Relaxed structures: Sn2AsS

A uniaxial stress strained Sn2AsS along [11-20]. Positive strain is tensile. Indices refer to the conventional cell of the ordered crystal (R-3m). On the cubic axes of the simpler crystal in which As and S aren't told apart, [11-20] is of the type <110>. The atoms and the rest of the lattice relaxed, so that the only stress is the imposed one.

Sn2AsS (R-3m), relaxed in HISS (our DFT code):
{"group": "R-3m", "cell": {"a": 4.043, "c": 19.928}, "sites": [["As", "3a", 0, 0, 0], ["S", "3b", 0, 0, 0.5], ["Sn", "6c", 0, 0, 0.2519]]}

Sn2AsS (R-3m), -1.2% uniaxial strain along [11-20], relaxed in PBEsol (our DFT code):
{"group": "C2/m", "cell": {"a": 7.013, "b": 3.975, "c": 7.057, "beta": 109.08}, "sites": [["As", "2a", 0, 0, 0], ["S", "2d", 0, 0.5, 0.5], ["Sn", "4i", 0.2497, 0.5, 0.2465]]}

Sn2AsS (R-3m), -1.2% uniaxial strain along [11-20], relaxed in r2SCAN (our DFT code):
{"group": "C2/m", "cell": {"a": 7.078, "b": 4.014, "c": 7.108, "beta": 109.27}, "sites": [["As", "2a", 0, 0, 0], ["S", "2d", 0, 0.5, 0.5], ["Sn", "4i", 0.2496, 0.5, 0.2446]]}

Sn2AsS (R-3m), -1.2% uniaxial strain along [11-20], relaxed in HISS (our DFT code):
{"group": "C2/m", "cell": {"a": 7.053, "b": 3.995, "c": 7.07, "beta": 109.61}, "sites": [["As", "2a", 0, 0, 0], ["S", "2d", 0, 0.5, 0.5], ["Sn", "4i", 0.2489, 0, 0.7558]]}

Sn2AsS (R-3m), -2.4% uniaxial strain along [11-20], relaxed in PBEsol (our DFT code):
{"group": "C2/m", "cell": {"a": 7.05, "b": 3.927, "c": 7.074, "beta": 108.92}, "sites": [["As", "2a", 0, 0, 0], ["S", "2d", 0, 0.5, 0.5], ["Sn", "4i", 0.2494, 0, 0.7536]]}

Sn2AsS (R-3m), -2.4% uniaxial strain along [11-20], relaxed in r2SCAN (our DFT code):
{"group": "C2/m", "cell": {"a": 7.116, "b": 3.966, "c": 7.131, "beta": 109.25}, "sites": [["As", "2a", 0, 0, 0], ["S", "2d", 0, 0.5, 0.5], ["Sn", "4i", 0.2488, 0, 0.7554]]}

Sn2AsS (R-3m), -2.4% uniaxial strain along [11-20], relaxed in HISS (our DFT code):
{"group": "C2/m", "cell": {"a": 7.106, "b": 3.946, "c": 7.089, "beta": 109.69}, "sites": [["As", "2a", 0, 0, 0], ["S", "2d", 0, 0.5, 0.5], ["Sn", "4i", 0.2466, 0, 0.7559]]}

Sn2AsS (R-3m), -3.6% uniaxial strain along [11-20], relaxed in PBEsol (our DFT code):
{"group": "C2/m", "cell": {"a": 7.085, "b": 3.878, "c": 7.094, "beta": 108.79}, "sites": [["As", "2a", 0, 0, 0], ["S", "2d", 0, 0.5, 0.5], ["Sn", "4i", 0.2482, 0, 0.7537]]}

Sn2AsS (R-3m), -3.6% uniaxial strain along [11-20], relaxed in r2SCAN (our DFT code):
{"group": "C2/m", "cell": {"a": 7.147, "b": 3.917, "c": 7.154, "beta": 109.18}, "sites": [["As", "2a", 0, 0, 0], ["S", "2d", 0, 0.5, 0.5], ["Sn", "4i", 0.2474, 0, 0.7555]]}

Sn2AsS (R-3m), -3.6% uniaxial strain along [11-20], relaxed in HSE06 (our DFT code):
{"group": "C2/m", "cell": {"a": 7.16, "b": 3.91, "c": 7.127, "beta": 109.23}, "sites": [["As", "2a", 0, 0, 0], ["S", "2d", 0, 0.5, 0.5], ["Sn", "4i", 0.2465, 0, 0.7553]]}

Sn2AsS (R-3m), -3.6% uniaxial strain along [11-20], relaxed in HISS (our DFT code):
{"group": "C2/m", "cell": {"a": 7.137, "b": 3.897, "c": 7.106, "beta": 109.39}, "sites": [["As", "2a", 0, 0, 0], ["S", "2d", 0, 0.5, 0.5], ["Sn", "4i", 0.2459, 0, 0.756]]}

Sn2AsS (R-3m), -3.6% uniaxial strain along [11-20], relaxed in LDA (CP2K):
{"group": "C2/m", "cell": {"a": 7.021, "b": 3.851, "c": 7.024, "beta": 108.75}, "sites": [["As", "2a", 0, 0, 0], ["S", "2d", 0, 0.5, 0.5], ["Sn", "4i", 0.2493, 0, 0.7548]]}

Sn2AsS (R-3m), -3.6% uniaxial strain along [11-20], other dimensions held, relaxed in PBEsol (our DFT code):
{"group": "C2/m", "cell": {"a": 6.968, "b": 3.878, "c": 7.043, "beta": 109.26}, "sites": [["As", "2a", 0, 0, 0], ["S", "2d", 0, 0.5, 0.5], ["Sn", "4i", 0.2481, 0, 0.7531]]}

Sn2AsS (R-3m), -3.6% uniaxial strain along [11-20], other dimensions held, relaxed in r2SCAN (our DFT code):
{"group": "C2/m", "cell": {"a": 7.037, "b": 3.917, "c": 7.088, "beta": 109.33}, "sites": [["As", "2a", 0, 0, 0], ["S", "2d", 0, 0.5, 0.5], ["Sn", "4i", 0.2483, 0, 0.7549]]}

Sn2AsS (R-3m), -3.6% uniaxial strain along [11-20], other dimensions held, relaxed in HISS (our DFT code):
{"group": "C2/m", "cell": {"a": 7.003, "b": 3.897, "c": 7.041, "beta": 109.36}, "sites": [["As", "2a", 0, 0, 0], ["S", "2d", 0, 0.5, 0.5], ["Sn", "4i", 0.2475, 0, 0.7552]]}
